Tetragonal W5Mn3 from first principles

W5Mn3 was derived from Fe5Co3 (I4/mmm) by replacing Co by Mn, then replacing Fe by W.

How was it computed?
We optimised the atoms and lattice with plane-wave PBEsol in our DFT code, keeping the symmetry. For comparison we relaxed it with the hybrid HSE06 (our DFT code), the machine-learned potential MACE-MPA-0 and r2SCAN (our DFT code).

Computing times, on virtual CPUs of a shared AMD EPYC server
Method | k-points | One run
PBEsol (our DFT code) | 9×9×9 | 88 s on 1 CPU
r2SCAN (our DFT code) | 9×9×9 | 89 s on 1 CPU
MS-B86bl (VASP) | 9×9×9 | not given
HSE06 (our DFT code) | 7×7×7 | 78 s on 12 CPUs
MACE-MPA-0 | n/a | under 1 s on 1 CPU
PBEsol+DMFT (w2dynamics) | 8×8×8 | not given
One run is the wall time to compute the 8-atom cell from scratch, at fixed geometry with those k-points, plus any analysis of its bands, orbitals and charges, which differs between methods. DMFT's k-points and times are for primitive cells, which can have fewer atoms, and one run covers its bands and all the iterations of its loop.

The formation energy's elemental references include antiferromagnetic fcc Mn. HSE06 tends to make a metal's bands too wide and its moments too large, so a GGA is often nearer to measurement. The density of states is a broadened average over interpolated bands, and can be 20% or more from the value at the Fermi level itself. Bulk W5Mn3 was computed with parallel spins. At its relaxed geometry under PBEsol, one antiparallel start ends within 15 meV per magnetic atom, so the true order is left open.

What does the calculation predict?
Formation energy (eV/atom): MACE-MPA-0 gives 0.123
Spin moment per atom (μB): HSE06 gives 0.66, r2SCAN gives 0.58
Volume per atom (Å³): MACE-MPA-0 gives 14.25
Bulk modulus (GPa): MACE-MPA-0 gives 234
Density of states at E_F (states/eV per atom): HSE06 gives 0.60, r2SCAN gives 0.77

MS-B86bl in the program VASP disagrees on the spin moment per atom, giving 0.08 μB. LDA in the program VASP disagrees on the spin moment per atom, giving 0.08 μB. The hybrid HSE12 in our DFT code has no result, as it relaxes the crystal to another structure. Dynamical mean-field theory (PBEsol+DMFT in w2dynamics; U = 6 eV and J = 0.76 eV on Mn d) describes the paramagnet at 600 K. Such results depend on U and J. The paramagnet is a metal whose quasiparticles are damped, so its mass enhancement is rough. It has a mass enhancement of 1.7 and unscreened d moments of up to 0.8 μB.

What is known of its stability?
At 0 K, PBEsol finds no imaginary vibration at the zone centre. In PBEsol it is unstable against its elements.

Where are the atoms?
The crystal is tetragonal (I4/mmm). Its primitive cell in POSCAR format:
W5Mn3
1.0
0 -4.2843 0
-4.2843 0 0
2.1421 -2.1421 -6.0242
W Mn
5 3
Direct
0 0 0
0.6285 0.8715 0.7429
0.3715 0.1285 0.2571
0.1285 0.3715 0.7429
0.8715 0.6285 0.2571
0.5 0.5 0
0.2516 0.7484 0.4968
0.7484 0.2516 0.5032